Relaxed structures from a DFT study of Si on B's site in BN (P63/mmc)

They can include metastable forms and reference structures, such as a clean host or a free molecule. Learned potentials proposed many of the starting structures, and made any amorphous part.

A periodic cell (B47N48Si, charge +1), relaxed in r2SCAN+rVV10:
96
Lattice="3.7508 -6.4965 6.5286 -7.5016 0 6.5286 -5.001 -8.662 0" pbc="T T T"
Si -5.001 -7.217 0.805
N -3.64 -8.005 1.305
B -3.716 -9.426 1.521
B -2.446 -7.228 1.517
N -2.499 -5.777 1.538
B -3.733 -5.01 1.532
N 0.002 -1.444 1.541
B -1.279 -0.758 1.534
B -1.245 -5.054 1.631
B 0.003 -2.891 1.635
N -3.746 -3.593 1.698
N -1.247 -3.611 1.665
B -2.497 -2.889 1.704
N -2.512 -1.456 1.701
N -3.749 -9.384 4.85
N -5.001 -7.219 4.844
B -3.758 -12.267 4.909
N -2.498 -11.552 4.918
N -4.999 -11.55 4.879
B -7.498 -10.108 4.878
B -5 -10.104 4.864
B -2.502 -10.097 4.87
N -8.751 -9.384 4.885
N -6.25 -9.385 4.86
N -1.25 -9.384 4.872
B -8.744 -7.945 4.877
B -6.249 -7.942 4.851
B -3.752 -7.938 4.851
B -1.253 -7.939 4.869
N -7.502 -7.22 4.851
N -2.5 -7.219 4.86
N 0.001 -7.218 4.88
B -7.499 -5.777 4.86
B -5.001 -5.776 4.856
B -2.503 -5.775 4.869
B -0.008 -5.778 4.884
N -6.252 -5.053 4.857
N -3.751 -5.053 4.868
N -1.249 -5.054 4.875
N 1.254 -5.053 4.925
B -6.249 -3.612 4.874
B -3.749 -3.611 4.878
B -1.252 -3.61 4.881
N -5 -2.887 4.88
N -2.499 -2.888 4.884
B -4.993 -1.449 4.891
N -2.611 -14.499 7.837
N -1.252 -12.145 7.84
B -3.803 -13.72 8.05
B -2.522 -11.501 8.047
N -3.755 -12.269 8.055
N -6.253 -12.273 8.203
B -7.499 -11.552 8.216
B -5.007 -11.546 8.155
N -9.984 -10.129 8.199
N -7.495 -10.11 8.212
N -5 -10.104 8.191
N -2.514 -10.082 8.202
B -8.738 -9.392 8.197
B -6.248 -9.385 8.205
B -3.761 -9.368 8.213
B -1.254 -9.374 8.226
N -8.722 -7.946 8.19
N -6.242 -7.942 8.216
N -3.754 -7.931 8.234
B -7.482 -7.218 8.204
B -5.001 -7.214 8.222
B -2.504 -7.217 8.241
B -0.01 -7.22 8.23
N -7.499 -5.776 8.191
N -5.005 -5.773 8.23
N -2.511 -5.776 8.249
N -0.027 -5.776 8.211
B -6.252 -5.052 8.206
B -3.755 -5.056 8.229
B -1.269 -5.052 8.225
N -6.25 -3.611 8.2
N -3.745 -3.617 8.24
B -4.992 -2.904 8.217
N -1.255 -7.937 8.251
B -6.244 -12.267 11.433
N -7.503 -11.552 11.448
N -5.002 -11.55 11.4
B -7.503 -10.098 11.405
B -5.002 -10.106 11.402
N -6.252 -9.383 11.397
N -3.751 -9.383 11.412
B -6.259 -7.943 11.41
B -3.751 -7.949 11.444
N -6.254 -13.715 11.45
N -4.999 -7.215 11.455
N -2.502 -7.216 11.461
B -7.464 -14.459 11.559
B -8.752 -12.229 11.553
B -5.039 -5.795 11.556
N -8.751 -13.714 11.919

A periodic cell (B47N48Si, charge -1), relaxed in r2SCAN+rVV10:
96
Lattice="3.7508 -6.4965 6.5286 -7.5016 0 6.5286 -5.001 -8.662 0" pbc="T T T"
B -3.748 -5.021 1.357
N -2.51 -5.78 1.543
B -2.49 -2.879 1.542
B -1.255 -5.06 1.58
N -1.245 -3.612 1.596
N -2.501 -1.444 1.637
B -2.48 -7.232 1.714
B 0 -2.88 1.698
N 0 -1.439 1.844
B -1.265 -0.715 1.845
B -3.736 -9.378 1.857
N -6.337 -7.959 2.028
N -3.678 -7.955 2.007
Si -5.005 -6.922 2.446
B -5 -5.925 4.377
N -6.255 -5.073 4.651
N -3.745 -5.071 4.656
B -6.245 -3.644 4.73
N -5 -2.892 4.735
B -7.486 -5.768 4.84
B -2.516 -5.767 4.842
B -3.757 -3.645 4.756
B -4.999 -1.455 4.84
B -3.751 -12.264 4.923
N -2.5 -11.541 4.893
N -8.754 -9.384 4.93
N -1.251 -9.373 4.902
B -8.746 -7.936 4.939
B -1.259 -7.927 4.912
N 0 -7.209 4.884
B -0.001 -5.765 4.903
N -1.25 -5.049 4.9
N 1.254 -5.046 4.9
B -1.255 -3.607 4.923
N -2.508 -2.897 4.898
N -5.002 -11.548 4.975
B -7.509 -10.117 4.983
B -2.502 -10.099 4.954
N -7.498 -7.218 4.981
N -2.508 -7.217 4.953
B -5.006 -10.107 5.066
N -6.263 -9.399 5.12
N -3.749 -9.392 5.084
B -6.245 -7.946 5.135
B -3.764 -7.942 5.112
N -5.004 -7.244 5.195
N -1.253 -12.194 7.767
B -2.505 -11.521 7.916
N 0.015 -10.078 7.921
N -2.513 -10.085 7.962
B -1.25 -9.38 7.979
N -6.255 -12.282 8.149
N -3.748 -12.276 8.104
B -4.999 -11.559 8.131
N -5.005 -10.114 8.137
B -3.758 -9.382 8.089
N -3.756 -7.945 8.143
N -1.253 -7.942 8.068
B -5.003 -7.221 8.146
B -2.506 -7.227 8.109
B -0.004 -7.224 8.127
N -2.51 -5.786 8.121
N -0.021 -5.783 8.137
B -3.759 -5.066 8.139
B -1.263 -5.062 8.122
B -7.506 -11.564 8.159
N -10.001 -10.12 8.23
N -7.506 -10.122 8.18
B -8.752 -9.394 8.197
B -6.256 -9.397 8.164
N -8.734 -7.95 8.163
N -6.246 -7.954 8.171
B -7.491 -7.23 8.151
N -7.506 -5.784 8.15
N -5.009 -5.78 8.171
B -6.257 -5.06 8.159
N -6.256 -3.616 8.189
N -3.756 -3.623 8.15
B -5.003 -2.898 8.186
B -3.776 -13.727 8.252
N -3.744 -9.385 11.348
B -7.499 -14.431 11.399
N -8.749 -13.706 11.379
N -6.249 -13.708 11.415
B -8.75 -12.263 11.404
B -6.247 -12.263 11.401
N -7.499 -11.538 11.382
N -5 -11.542 11.395
B -7.501 -10.093 11.392
B -4.996 -10.1 11.369
N -6.25 -9.372 11.379
B -6.25 -7.929 11.397
B -3.744 -7.942 11.379
N -4.996 -7.212 11.402
N -2.497 -7.214 11.385
B -4.996 -5.766 11.408

A periodic cell (B47N48Si, atomic moments summing to 0.5 μB), relaxed in r2SCAN+rVV10:
96
Lattice="3.7508 -6.4965 6.5286 -7.5016 0 6.5286 -5.001 -8.662 0" pbc="T T T"
B -3.737 -5.009 1.48
N -3.749 -3.582 1.477
B -2.5 -2.887 1.53
N -2.521 -1.459 1.531
B -3.719 -9.422 1.618
N -6.358 -7.997 1.642
B -2.45 -7.231 1.586
N -2.499 -5.776 1.566
B -1.249 -5.053 1.599
N -1.25 -3.61 1.584
B 0.001 -2.89 1.621
N -0.001 -1.447 1.636
B -1.28 -0.753 1.595
N -3.648 -8.001 1.66
Si -5.005 -7.171 2.17
B -3.749 -12.27 4.879
N -5.001 -11.55 4.903
N -2.5 -11.546 4.87
B -7.5 -10.104 4.923
B -2.503 -10.104 4.906
N -8.751 -9.385 4.898
N -1.252 -9.383 4.881
B -8.749 -7.941 4.918
B -1.253 -7.94 4.907
N -0.002 -7.219 4.871
B -0.001 -5.775 4.88
N -1.251 -5.052 4.899
N 1.249 -5.052 4.869
B -6.25 -3.612 4.911
B -3.752 -3.612 4.915
B -1.252 -3.608 4.897
N -5 -2.889 4.892
N -2.502 -2.886 4.895
B -5.001 -1.444 4.879
B -5.001 -10.108 4.965
N -6.249 -9.382 4.994
N -3.753 -9.381 4.985
N -7.499 -7.218 4.991
N -2.503 -7.218 4.985
B -7.502 -5.774 4.96
B -2.5 -5.775 4.959
N -6.248 -5.056 4.982
N -3.752 -5.056 4.978
B -6.252 -7.941 5.085
B -3.751 -7.94 5.079
B -5.001 -5.779 5.069
N -5.001 -7.223 5.224
N -1.254 -12.154 7.976
B -2.522 -11.5 8.024
N -2.519 -10.071 8.045
B -1.258 -9.368 8.049
B -3.803 -13.722 8.097
N -6.256 -12.271 8.148
N -3.758 -12.267 8.103
B -5.006 -11.546 8.138
N -9.979 -10.135 8.11
B -8.737 -9.395 8.126
B -3.763 -9.365 8.138
N -8.714 -7.949 8.103
N -1.263 -7.932 8.104
B -0.015 -7.219 8.077
N -0.041 -5.776 8.069
B -1.275 -5.051 8.124
B -4.992 -2.906 8.148
B -7.501 -11.553 8.159
N -7.493 -10.112 8.159
N -5.003 -10.103 8.16
B -6.248 -9.385 8.176
N -6.242 -7.942 8.196
N -3.758 -7.93 8.193
B -7.482 -7.219 8.157
B -5.002 -7.211 8.204
B -2.51 -7.214 8.158
N -7.501 -5.776 8.169
N -5.009 -5.772 8.211
N -2.515 -5.775 8.167
B -6.256 -5.052 8.188
B -3.759 -5.057 8.188
N -6.251 -3.612 8.168
N -3.747 -3.619 8.166
B -7.502 -14.436 11.394
N -8.751 -13.715 11.38
N -6.248 -13.716 11.406
B -8.751 -12.273 11.389
B -6.252 -12.272 11.399
N -5 -11.551 11.419
N -7.501 -11.548 11.381
B -7.502 -10.105 11.385
B -4.999 -10.107 11.399
N -6.25 -9.384 11.38
N -3.749 -9.385 11.403
B -6.251 -7.94 11.387
B -3.75 -7.94 11.392
N -5.001 -7.218 11.389
N -2.499 -7.218 11.395
B -5 -5.773 11.391

A periodic cell (B99N100Si, charge +1), relaxed in r2SCAN+rVV10:
200
Lattice="12.5026 0 0 6.2513 10.8276 0 0 0 13.0573" pbc="T T T"
Si 12.503 1.444 0.8
N 1.365 0.656 1.317
N 11.14 0.656 1.319
N 12.504 3.019 1.318
B 2.555 1.438 1.528
B 9.95 1.438 1.531
N 2.505 2.889 1.546
N 10.001 2.889 1.544
B 11.232 3.658 1.529
B 13.776 3.658 1.532
N 6.253 9.38 1.545
B 7.534 10.062 1.528
B 17.473 10.062 1.533
B 3.758 3.612 1.639
B 8.747 3.612 1.637
B 6.253 7.933 1.639
N 3.777 0.718 1.674
N 6.253 0.721 1.704
N 8.728 0.718 1.682
B 5.016 1.446 1.692
B 7.489 1.447 1.696
N 5.005 2.889 1.665
N 7.501 2.889 1.666
B 6.253 3.612 1.668
N 3.755 5.054 1.67
N 6.253 5.053 1.657
N 8.751 5.053 1.665
N 11.244 5.077 1.678
N 13.763 5.076 1.683
B 5.005 5.773 1.671
B 7.5 5.773 1.668
B 9.993 5.784 1.694
B 12.504 5.788 1.692
B 15.014 5.784 1.701
N 5.003 7.216 1.671
N 7.502 7.215 1.666
N 10.005 7.218 1.706
N 12.504 7.223 1.703
N 15.004 7.219 1.713
B 8.757 7.926 1.693
B 11.254 7.94 1.705
B 13.754 7.94 1.71
B 16.251 7.927 1.702
N 8.769 9.363 1.674
N 11.258 9.381 1.697
N 13.75 9.381 1.704
N 16.239 9.364 1.686
B 10.015 10.099 1.684
B 12.504 10.105 1.704
B 14.993 10.099 1.695
B 1.251 0.722 4.868
B 3.751 0.722 4.9
B 6.252 0.722 4.918
B 8.752 0.722 4.9
B 11.253 0.722 4.868
N 2.501 1.444 4.877
N 5.001 1.444 4.911
N 7.502 1.444 4.91
N 10.002 1.444 4.875
N 12.503 1.444 4.855
B 2.501 2.888 4.886
B 5.001 2.888 4.91
B 7.502 2.888 4.909
B 10.002 2.888 4.884
B 12.503 2.887 4.869
N 3.751 3.609 4.902
N 6.252 3.609 4.913
N 8.752 3.609 4.899
N 11.253 3.609 4.876
N 13.753 3.609 4.878
B 3.751 5.053 4.912
B 6.252 5.053 4.914
B 8.752 5.053 4.909
B 11.252 5.053 4.9
B 13.753 5.053 4.902
N 5.001 5.775 4.914
N 7.502 5.775 4.912
N 10.002 5.775 4.91
N 12.503 5.775 4.909
N 15.003 5.775 4.914
B 5.001 7.218 4.911
B 7.502 7.218 4.909
B 10.002 7.218 4.918
B 12.503 7.219 4.923
B 15.003 7.219 4.921
N 6.251 7.941 4.9
N 8.752 7.94 4.91
N 11.252 7.94 4.923
N 13.753 7.94 4.925
N 16.253 7.941 4.913
B 6.252 9.384 4.884
B 8.752 9.384 4.898
B 11.253 9.384 4.922
B 13.753 9.384 4.923
B 16.253 9.384 4.901
N 7.502 10.106 4.875
N 10.002 10.106 4.906
N 12.503 10.106 4.924
N 15.003 10.106 4.908
N 17.504 10.106 4.876
N 1.248 0.721 8.207
N 3.748 0.721 8.183
N 6.249 0.721 8.171
N 8.75 0.721 8.18
N 11.251 0.721 8.204
B 2.499 1.443 8.189
B 5 1.443 8.172
B 7.499 1.442 8.171
B 9.999 1.443 8.187
B 12.5 1.442 8.196
N 2.498 2.886 8.191
N 4.999 2.886 8.173
N 7.5 2.886 8.172
N 10 2.886 8.189
N 12.501 2.885 8.207
B 3.749 3.608 8.175
B 6.249 3.608 8.168
B 8.749 3.608 8.173
B 11.25 3.608 8.188
B 13.751 3.609 8.189
N 3.749 5.052 8.173
N 6.249 5.052 8.17
N 8.75 5.051 8.172
N 11.25 5.051 8.182
N 13.751 5.051 8.183
B 4.999 5.773 8.168
B 7.499 5.773 8.167
B 9.999 5.774 8.171
B 12.5 5.774 8.175
B 15.001 5.774 8.172
N 4.999 7.217 8.172
N 7.499 7.217 8.172
N 10 7.217 8.17
N 12.501 7.217 8.172
N 15.001 7.217 8.171
B 6.249 7.938 8.173
B 8.75 7.938 8.171
B 11.25 7.939 8.169
B 13.751 7.939 8.169
B 16.251 7.938 8.171
N 6.249 9.383 8.189
N 8.75 9.383 8.182
N 11.25 9.383 8.172
N 13.751 9.383 8.172
N 16.252 9.383 8.181
B 7.5 10.103 8.188
B 10 10.104 8.175
B 12.501 10.104 8.169
B 15.001 10.104 8.174
B 17.501 10.103 8.187
B 3.759 0.718 11.419
B 6.251 0.72 11.425
B 8.742 0.718 11.42
N 5 1.444 11.421
N 7.501 1.444 11.422
B 2.507 2.892 11.444
B 5.002 2.887 11.425
B 7.499 2.887 11.425
B 9.994 2.892 11.445
N 3.749 3.609 11.427
N 6.251 3.609 11.432
N 8.752 3.609 11.427
B 3.75 5.056 11.426
B 6.251 5.054 11.432
B 8.751 5.056 11.424
B 11.251 5.064 11.419
B 13.753 5.064 11.42
N 5 5.776 11.432
N 7.501 5.776 11.431
N 10.002 5.776 11.419
N 12.502 5.776 11.426
N 15.002 5.776 11.422
B 4.999 7.218 11.426
B 7.503 7.218 11.425
B 10.003 7.22 11.423
B 12.502 7.223 11.432
B 15 7.22 11.426
N 6.25 7.942 11.429
N 8.752 7.941 11.421
N 11.252 7.941 11.435
N 13.752 7.941 11.437
N 16.252 7.941 11.422
B 6.251 9.376 11.446
B 8.759 9.379 11.42
B 11.255 9.383 11.432
B 13.749 9.383 11.433
B 16.244 9.379 11.421
N 10.002 10.106 11.427
N 12.502 10.106 11.436
N 15.002 10.106 11.427
N 2.497 1.444 11.451
N 10.004 1.444 11.452
N 11.253 3.608 11.454
N 13.75 3.608 11.452
N 7.5 10.109 11.454
N 17.504 10.109 11.453
B 1.288 0.7 11.561
B 11.213 0.7 11.561
B 12.502 2.933 11.561
N 12.502 1.444 11.911

A periodic cell (B99N100Si, charge -1), relaxed in r2SCAN+rVV10:
200
Lattice="12.5026 0 0 6.2513 10.8276 0 0 0 13.0573" pbc="T T T"
N 12.502 2.96 1.245
B 11.248 3.639 1.368
B 13.756 3.639 1.363
N 11.239 5.078 1.393
N 13.765 5.078 1.387
B 12.502 5.782 1.43
N 2.494 2.885 1.547
B 9.994 5.782 1.525
B 15.011 5.781 1.515
N 12.502 7.22 1.527
N 3.768 0.713 1.624
N 6.252 0.713 1.593
N 8.735 0.713 1.615
B 5.007 1.436 1.601
B 7.496 1.436 1.597
N 5.001 2.881 1.607
N 7.502 2.881 1.609
N 10.007 2.885 1.552
B 3.747 3.603 1.573
B 6.251 3.603 1.62
B 8.756 3.603 1.58
N 6.252 5.048 1.633
N 3.754 5.05 1.559
N 8.749 5.051 1.569
B 5.003 5.772 1.626
B 7.5 5.773 1.632
N 9.997 7.22 1.59
N 15.008 7.22 1.575
B 11.251 7.936 1.583
B 13.754 7.935 1.574
B 16.256 7.94 1.649
N 11.254 9.376 1.618
N 13.751 9.376 1.605
B 12.503 10.097 1.605
B 15 10.097 1.647
B 2.523 1.434 1.724
B 9.979 1.434 1.723
N 5.004 7.218 1.672
N 7.499 7.218 1.683
B 6.251 7.95 1.749
B 8.75 7.94 1.669
N 8.755 9.379 1.72
N 16.252 9.379 1.698
B 10.005 10.098 1.664
N 6.251 9.391 1.881
B 7.516 10.115 1.889
B 17.489 10.114 1.881
N 1.331 0.71 2.03
N 11.17 0.709 2.03
Si 12.501 1.742 2.479
B 12.503 2.738 4.388
N 11.244 3.589 4.651
N 13.76 3.59 4.652
B 11.257 5.017 4.719
B 13.748 5.018 4.724
N 12.502 5.768 4.706
N 10.006 5.77 4.826
N 14.997 5.771 4.838
B 12.502 7.206 4.802
B 6.25 0.732 4.908
N 4.999 1.451 4.915
N 7.502 1.451 4.918
B 2.485 2.895 4.855
B 4.997 2.897 4.915
B 7.504 2.897 4.914
B 10.017 2.895 4.854
N 3.75 3.615 4.901
N 6.25 3.619 4.913
N 8.751 3.615 4.896
B 3.746 5.057 4.879
B 6.25 5.062 4.912
B 8.756 5.057 4.871
N 4.999 5.782 4.914
N 7.502 5.781 4.907
B 10.006 7.212 4.872
B 14.998 7.213 4.879
N 8.756 7.939 4.95
N 11.254 7.941 4.855
N 13.75 7.942 4.859
B 11.252 9.386 4.902
B 13.752 9.387 4.905
N 12.502 10.112 4.895
B 3.742 0.731 4.959
B 8.76 0.732 4.964
N 2.495 1.445 4.993
N 10.006 1.446 4.997
B 4.998 7.223 4.958
B 7.503 7.223 4.955
N 6.25 7.941 5.012
N 16.248 7.94 4.955
B 8.754 9.383 5.019
B 16.251 9.384 5.024
N 10.003 10.109 4.966
N 15.001 10.11 4.971
B 6.251 9.383 5.113
N 7.508 10.094 5.148
B 1.24 0.72 5.151
B 11.262 0.721 5.155
N 12.502 1.42 5.211
N 17.497 10.095 5.152
B 3.746 3.603 8.146
B 11.252 3.602 8.146
B 13.747 3.601 8.141
N 3.748 5.047 8.147
N 11.25 5.047 8.128
N 13.75 5.047 8.126
B 10.001 5.768 8.138
B 12.5 5.767 8.122
B 14.999 5.768 8.135
N 12.5 7.212 8.133
B 11.25 7.933 8.145
B 13.75 7.934 8.147
N 1.249 0.716 8.211
N 3.749 0.715 8.178
N 6.248 0.716 8.167
N 8.748 0.716 8.188
N 11.248 0.716 8.216
B 2.497 1.438 8.176
B 4.998 1.438 8.163
B 7.499 1.438 8.168
B 10 1.438 8.185
B 12.5 1.44 8.181
N 2.497 2.881 8.155
N 4.998 2.881 8.157
N 7.499 2.882 8.162
N 10 2.882 8.163
N 12.5 2.883 8.175
B 6.248 3.603 8.156
B 8.751 3.602 8.152
N 6.248 5.047 8.163
N 8.749 5.047 8.15
B 4.997 5.769 8.161
B 7.5 5.768 8.162
N 4.998 7.213 8.185
N 7.499 7.212 8.184
N 10 7.212 8.151
N 15 7.213 8.153
B 6.249 7.935 8.199
B 8.75 7.934 8.177
B 16.25 7.935 8.18
N 6.248 9.378 8.225
N 8.75 9.378 8.2
N 11.25 9.377 8.162
N 13.749 9.378 8.167
N 16.25 9.378 8.207
B 7.499 10.102 8.209
B 9.999 10.1 8.179
B 12.499 10.099 8.162
B 15 10.1 8.185
B 17.5 10.102 8.216
B 1.25 0.732 11.432
B 3.752 0.731 11.431
B 6.254 0.731 11.427
B 8.755 0.731 11.436
B 11.257 0.732 11.436
N 2.502 1.452 11.422
N 5.003 1.452 11.424
N 7.504 1.453 11.428
N 10.004 1.452 11.43
N 12.505 1.45 11.405
B 2.502 2.895 11.396
B 5.003 2.896 11.416
B 7.504 2.896 11.422
B 10.005 2.896 11.407
B 12.505 2.893 11.396
N 3.754 3.618 11.399
N 6.254 3.618 11.42
N 8.754 3.618 11.411
N 11.253 3.618 11.375
N 13.756 3.618 11.369
B 3.754 5.061 11.399
B 6.254 5.062 11.424
B 8.754 5.061 11.409
B 11.254 5.06 11.376
B 13.756 5.06 11.367
N 5.004 5.784 11.419
N 7.503 5.784 11.427
N 10.003 5.784 11.39
N 12.505 5.783 11.363
N 15.007 5.784 11.379
B 5.004 7.227 11.436
B 7.504 7.228 11.441
B 10.004 7.227 11.41
B 12.505 7.226 11.386
B 15.006 7.227 11.403
N 8.754 7.949 11.437
N 11.254 7.949 11.404
N 13.756 7.949 11.4
N 16.256 7.949 11.432
B 8.753 9.393 11.447
B 11.254 9.393 11.422
B 13.756 9.393 11.421
B 16.257 9.393 11.447
N 10.004 10.114 11.435
N 12.505 10.114 11.422
N 15.005 10.114 11.437
N 6.254 7.949 11.453
B 6.254 9.394 11.461
N 7.504 10.114 11.458
N 17.506 10.114 11.459

A periodic cell (B99N100Si, atomic moments summing to 0.5 μB), relaxed in r2SCAN+rVV10:
200
Lattice="12.5026 0 0 6.2513 10.8276 0 0 0 13.0573" pbc="T T T"
N 8.715 0.717 1.543
N 12.499 3.005 1.48
B 11.232 3.658 1.503
B 13.766 3.658 1.503
N 11.237 5.087 1.51
N 13.762 5.088 1.508
B 12.499 5.792 1.527
N 1.348 0.665 1.636
N 3.779 0.718 1.557
N 6.248 0.721 1.592
N 11.146 0.664 1.621
B 2.544 1.436 1.575
B 5.012 1.446 1.584
B 7.484 1.446 1.578
B 9.95 1.436 1.563
N 2.501 2.892 1.575
N 5.001 2.89 1.606
N 7.496 2.89 1.604
N 9.995 2.892 1.571
B 3.751 3.613 1.594
B 6.248 3.612 1.615
B 8.745 3.613 1.593
N 3.751 5.056 1.594
N 6.249 5.053 1.626
N 8.746 5.056 1.598
B 5.001 5.774 1.613
B 7.496 5.774 1.617
B 9.99 5.789 1.569
B 15.01 5.788 1.564
N 4.998 7.215 1.611
N 7.499 7.216 1.617
N 10 7.221 1.593
N 12.499 7.227 1.578
N 14.998 7.221 1.586
B 6.248 7.937 1.622
B 8.754 7.929 1.595
B 11.25 7.943 1.59
B 13.748 7.942 1.584
B 16.245 7.928 1.585
N 6.248 9.379 1.632
N 8.768 9.361 1.573
N 11.254 9.382 1.597
N 13.743 9.382 1.588
N 16.229 9.359 1.558
B 7.527 10.071 1.605
B 10.01 10.1 1.576
B 12.499 10.105 1.591
B 14.987 10.099 1.562
B 17.47 10.07 1.594
Si 12.495 1.485 2.208
B 3.748 0.722 4.944
B 6.251 0.722 4.893
B 8.754 0.722 4.945
N 4.999 1.443 4.903
N 7.503 1.443 4.904
B 5 2.887 4.906
B 7.502 2.887 4.907
N 3.749 3.608 4.923
N 6.251 3.609 4.895
N 8.753 3.608 4.924
B 3.75 5.053 4.905
B 6.251 5.053 4.895
B 8.752 5.052 4.904
B 11.253 5.051 4.936
B 13.752 5.051 4.935
N 5 5.775 4.895
N 7.502 5.775 4.894
N 10.003 5.773 4.898
N 12.502 5.773 4.911
N 15.002 5.773 4.899
B 5.001 7.219 4.909
B 7.502 7.219 4.909
B 10.002 7.218 4.89
B 12.503 7.218 4.887
B 15.003 7.218 4.891
N 6.251 7.941 4.93
N 8.752 7.941 4.904
N 11.252 7.94 4.882
N 13.753 7.94 4.883
N 16.253 7.941 4.905
B 8.751 9.385 4.946
B 11.252 9.384 4.891
B 13.753 9.384 4.892
B 16.254 9.385 4.947
N 10.001 10.106 4.921
N 12.502 10.106 4.886
N 15.004 10.106 4.922
N 2.498 1.443 5.018
N 10.004 1.443 5.019
B 2.5 2.887 4.988
B 10.002 2.887 4.989
N 11.254 3.607 5.009
N 13.751 3.607 5.007
B 6.251 9.384 4.997
N 7.501 10.107 5.022
N 17.504 10.107 5.022
B 1.249 0.722 5.112
B 11.254 0.722 5.112
B 12.502 2.883 5.097
N 12.503 1.442 5.255
N 1.249 0.724 8.227
N 3.749 0.725 8.183
N 6.248 0.725 8.16
N 8.749 0.726 8.184
N 11.249 0.725 8.228
B 2.498 1.446 8.207
B 4.998 1.447 8.169
B 7.498 1.447 8.17
B 9.999 1.447 8.207
B 12.5 1.446 8.227
N 2.499 2.89 8.198
N 4.999 2.891 8.166
N 7.499 2.891 8.166
N 10 2.891 8.198
N 12.501 2.891 8.226
B 3.748 3.613 8.175
B 6.249 3.613 8.162
B 8.75 3.612 8.176
B 11.251 3.612 8.205
B 13.751 3.612 8.204
N 3.749 5.056 8.165
N 6.249 5.057 8.159
N 8.75 5.056 8.165
N 11.251 5.056 8.181
N 13.751 5.056 8.181
B 4.999 5.779 8.162
B 7.5 5.778 8.161
B 10 5.777 8.168
B 12.501 5.777 8.174
B 15.001 5.778 8.168
N 4.999 7.222 8.166
N 7.499 7.222 8.166
N 10 7.221 8.159
N 12.501 7.221 8.158
N 15.002 7.222 8.16
B 6.249 7.944 8.177
B 8.75 7.943 8.169
B 11.25 7.943 8.158
B 13.751 7.943 8.159
B 16.251 7.944 8.169
N 6.249 9.388 8.2
N 8.75 9.386 8.183
N 11.251 9.387 8.158
N 13.751 9.387 8.159
N 16.251 9.388 8.184
B 7.5 10.108 8.207
B 10 10.108 8.176
B 12.5 10.109 8.159
B 15 10.11 8.177
B 17.501 10.11 8.207
B 1.249 0.724 11.425
B 3.75 0.723 11.415
B 6.251 0.723 11.408
B 8.752 0.723 11.412
B 11.254 0.724 11.424
N 2.5 1.445 11.42
N 5.001 1.445 11.411
N 7.501 1.445 11.409
N 10.002 1.445 11.418
N 12.502 1.444 11.418
B 2.5 2.888 11.412
B 5.001 2.889 11.411
B 7.502 2.889 11.411
B 10.002 2.888 11.411
B 12.503 2.887 11.416
N 3.751 3.61 11.41
N 6.251 3.61 11.413
N 8.752 3.61 11.41
N 11.252 3.61 11.406
N 13.753 3.61 11.407
B 3.751 5.054 11.407
B 6.251 5.054 11.414
B 8.752 5.054 11.408
B 11.252 5.053 11.4
B 13.753 5.053 11.399
N 5.001 5.776 11.413
N 7.501 5.776 11.414
N 10.002 5.776 11.401
N 12.502 5.776 11.395
N 15.004 5.776 11.4
B 5.001 7.219 11.415
B 7.501 7.219 11.416
B 10.002 7.219 11.405
B 12.503 7.219 11.398
B 15.004 7.219 11.402
N 6.251 7.941 11.421
N 8.752 7.941 11.414
N 11.252 7.941 11.403
N 13.753 7.941 11.401
N 16.254 7.941 11.41
B 6.251 9.385 11.424
B 8.751 9.385 11.418
B 11.252 9.385 11.407
B 13.753 9.385 11.405
B 16.254 9.385 11.415
N 7.501 10.107 11.427
N 10.002 10.107 11.413
N 12.502 10.107 11.406
N 15.003 10.107 11.41
N 17.504 10.107 11.425

A periodic cell (B47N48Si, charge +1), relaxed in r2SCAN+rVV10:
96
Lattice="3.7508 -6.4965 6.5286 -7.5016 0 6.5286 -5.001 -8.662 0" pbc="T T T"
B -1.245 -5.054 1.632
N -3.746 -3.592 1.568
N -1.248 -3.611 1.605
B -2.497 -2.89 1.564
B 0.003 -2.892 1.637
N -2.514 -1.457 1.571
B -3.716 -9.429 1.75
B -2.444 -7.226 1.746
N -2.498 -5.776 1.723
B -3.732 -5.009 1.733
N 0.001 -1.446 1.729
B -1.279 -0.761 1.737
N -6.365 -8.005 1.955
N -3.636 -8.007 1.953
N -5.003 -5.645 1.951
Si -5 -7.219 2.475
N -5.001 -7.219 4.414
B -6.29 -7.963 4.764
B -3.711 -7.963 4.761
B -5.001 -5.73 4.761
B -3.749 -12.273 4.933
N -5.002 -11.547 4.922
N -2.5 -11.549 4.942
B -7.51 -10.109 4.918
B -5.001 -10.113 4.888
B -2.492 -10.111 4.919
N -8.752 -9.384 4.918
N -6.251 -9.381 4.876
N -3.751 -9.381 4.876
N -1.249 -9.385 4.906
B -8.76 -7.944 4.923
B -1.241 -7.945 4.903
N -7.499 -7.219 4.877
N -2.502 -7.219 4.866
N 0 -7.218 4.907
B -7.508 -5.771 4.885
B -2.494 -5.771 4.878
B 0.002 -5.775 4.915
N -6.249 -5.055 4.871
N -3.752 -5.054 4.87
N -1.252 -5.053 4.909
N 1.25 -5.052 4.932
B -6.253 -3.6 4.913
B -3.752 -3.601 4.914
B -1.251 -3.609 4.92
N -5.001 -2.887 4.911
N -2.501 -2.887 4.925
B -5.005 -1.442 4.921
N -6.252 -12.272 8.139
B -7.499 -11.552 8.127
N -9.982 -10.129 8.136
N -7.494 -10.11 8.117
N -5.001 -10.105 8.119
N -2.513 -10.081 8.112
B -8.737 -9.393 8.129
B -6.248 -9.385 8.108
B -3.761 -9.369 8.098
B -1.254 -9.373 8.095
N -8.722 -7.946 8.128
N -6.242 -7.941 8.086
N -3.756 -7.932 8.078
N -1.257 -7.937 8.079
B -7.483 -7.218 8.109
B -5.001 -7.213 8.098
B -2.505 -7.215 8.089
B -0.011 -7.22 8.1
N -7.5 -5.776 8.127
N -5.005 -5.774 8.101
N -2.511 -5.776 8.102
N -0.028 -5.776 8.124
B -6.253 -5.053 8.123
B -3.755 -5.055 8.112
B -1.269 -5.051 8.116
N -6.25 -3.612 8.139
N -3.745 -3.617 8.118
B -4.992 -2.905 8.124
B -5.006 -11.547 8.167
B -3.805 -13.719 8.277
N -3.754 -12.269 8.263
B -2.523 -11.5 8.272
N -4.998 -11.551 11.443
B -7.497 -10.109 11.44
B -5.001 -10.105 11.441
N -6.249 -9.385 11.433
N -3.75 -9.384 11.447
B -6.249 -7.941 11.438
N -5.001 -7.218 11.449
B -7.504 -14.437 11.467
N -8.752 -13.715 11.474
N -6.25 -13.716 11.469
B -8.75 -12.273 11.467
B -6.252 -12.273 11.456
N -7.5 -11.551 11.458
B -3.752 -7.939 11.451
N -2.501 -7.218 11.459
B -5.001 -5.775 11.461
